Relaxed structures: GeSiO4

In GeSiO4, a fraction x of the Ge atoms was replaced by Sn. Every composition used one cell of 12 atoms with 2 of these sites, and the atoms and the lattice relaxed.

GeSiO4 (C2), relaxed in PBE (VASP):
{"group": "C2", "cell": {"a": 7.035, "b": 7.96, "c": 7.068, "beta": 102.29}, "sites": [["Ge", "4c", 0.0082, 0.0031, 0.2407], ["O", "2a", 0, 0.9541, 0], ["O", "2b", 0, 0.4546, 0.5], ["O", "4c", 0.1199, 0.1976, 0.308], ["O", "4c", 0.145, 0.8413, 0.3763], ["O", "4c", 0.231, 0.9988, 0.7186], ["Si", "4c", 0.1847, 0.3709, 0.4273]]}

SnGeSi2O8 (P1), relaxed in PBE (VASP):
12
Lattice="3.6742 -4.1915 0.0198 3.5074 4.0439 0.0145 -1.5614 0.0273 7.1583" pbc="T T T"
O 3.508 3.651 0.152
Ge -0.323 0.029 1.789
O 5.112 -0.167 2.102
O 3.983 -2.574 2.222
O 3.923 2.81 2.791
Si 4.25 -1.195 3.06
O 2.835 -0.473 3.468
Si 1.427 -1.057 4.067
O 1.388 2.705 4.437
O 1.661 -2.453 4.869
O 0.727 -0.018 5.137
Sn 2.465 -4.125 5.465

SnSiO4 (C2), relaxed in PBE (VASP):
{"group": "C2", "cell": {"a": 7.331, "b": 8.458, "c": 7.608, "beta": 101.43}, "sites": [["O", "2a", 0, 0.949, 0], ["O", "2b", 0, 0.4442, 0.5], ["O", "4c", 0.1251, 0.2094, 0.313], ["O", "4c", 0.1583, 0.8375, 0.3894], ["O", "4c", 0.2424, 0.9987, 0.6998], ["Si", "4c", 0.1799, 0.3699, 0.4306], ["Sn", "4c", 0.0098, 0.0039, 0.2484]]}
